Relaxed structures: LiLa4AuO8

One point defect at a time was put into LiLa4AuO8: La vacancy (site 2 of 2); Au-on-La antisite (site 2 of 2); H interstitial. The perfect cell has 28 atoms. Its lattice was held, and the atoms relaxed.

LiLa4AuO8 (Cmmm), relaxed in PBEsol (VASP):
{"group": "Cmmm", "cell": {"a": 5.707, "b": 12.352, "c": 5.707}, "sites": [["Au", "2d", 0, 0, 0.5], ["La", "4i", 0, 0.1488, 0], ["La", "4j", 0, 0.3506, 0.5], ["Li", "2b", 0, 0.5, 0], ["O", "8m", 0.25, 0.25, 0.2493], ["O", "8o", 0.2485, 0, 0.2517]]}

A neutral La vacancy (site 2 of 2) in LiLa4AuO8 (Cmmm), 28-atom cell, spin-polarized, relaxed in PBEsol (VASP):
27
Lattice="2.8533 -6.1758 0 5.7066 0 5.7071 -5.7066 0 5.7071" pbc="T T T"
O 1.41 -3.081 1.432
O -1.394 -0.053 1.43
O 1.407 -0.052 1.425
Au 2.86 -6.161 2.851
La -0.011 -4.288 2.904
La 2.856 -1.811 2.863
O 1.391 -6.036 4.177
O 4.335 -6.023 4.171
O -1.543 -3.163 4.207
O 1.516 -3.128 4.264
O 4.275 -3.061 4.298
La 2.857 -4.425 5.707
La -2.848 -4.342 5.707
La 5.701 -1.825 5.707
Li -2.632 -0.17 5.707
Li 2.66 -0.148 5.707
O 4.275 -3.061 7.116
O 1.391 -6.036 7.237
O 4.335 -6.023 7.243
O -1.543 -3.163 7.207
O 1.516 -3.128 7.151
La -0.011 -4.288 8.51
Au 2.86 -6.161 8.563
La 2.856 -1.811 8.551
O 1.41 -3.081 9.982
O -1.394 -0.053 9.984
O 1.407 -0.052 9.989

A neutral Au-on-La antisite (site 2 of 2) in LiLa4AuO8 (Cmmm), 28-atom cell, relaxed in PBEsol (VASP):
28
Lattice="2.8533 -6.1758 0 5.7066 0 5.7071 -5.7066 0 5.7071" pbc="T T T"
O 1.458 -3.088 1.434
O -1.411 -0.008 1.419
O 1.411 -0.023 1.421
Au 2.855 -6.122 2.849
La 0.006 -4.324 2.8
La 2.863 -1.75 2.844
O 1.365 -5.978 4.171
O 4.345 -5.998 4.18
O -1.414 -3.025 4.317
O 1.432 -2.952 4.328
O 4.253 -3.044 4.276
La -2.918 -4.396 5.707
La 2.918 -4.439 5.707
Au 0.009 -2.901 5.707
La 5.703 -1.814 5.707
Li 2.591 -0.245 5.707
Li -2.681 -0.038 5.707
O -1.414 -3.025 7.097
O 1.432 -2.952 7.087
O 4.253 -3.044 7.139
O 1.365 -5.978 7.243
O 4.345 -5.998 7.235
Au 2.855 -6.122 8.565
La 0.006 -4.324 8.614
La 2.863 -1.75 8.57
O 1.458 -3.088 9.981
O -1.411 -0.008 9.995
O 1.411 -0.023 9.993

A neutral H interstitial in LiLa4AuO8 (Cmmm), 28-atom cell, spin-polarized, relaxed in PBEsol (VASP):
29
Lattice="2.8533 -6.1758 0 5.7066 0 5.7071 -5.7066 0 5.7071" pbc="T T T"
O 1.422 -3.124 1.426
O -1.315 -0.018 1.476
O 1.482 -0.035 1.523
La -0.001 -4.337 2.852
La 2.869 -1.847 2.854
Au 0.036 -0.014 2.918
O 1.421 -6.175 4.268
O -1.449 -3.118 4.289
O 1.387 -3.061 4.281
O 4.276 -3.092 4.296
O -4.224 -0.027 4.288
O 4.22 -0.015 4.311
O 4.254 -6.17 4.396
Li -0.009 -6.167 5.721
La -2.854 -4.399 5.709
La 2.764 -4.251 5.719
La -0.118 -1.881 5.725
La 5.739 -1.867 5.708
Li 3.199 -0.072 5.784
H 4.268 -6.155 5.872
O 4.508 -6.154 6.887
O -1.458 -3.147 7.146
O 4.253 -3.077 7.145
O -1.405 -0.009 7.054
O 1.374 -3.047 7.159
Au 0.029 -0.013 8.529
La 0.008 -4.367 8.6
La 2.846 -1.849 8.599
O 1.44 -3.123 10.009
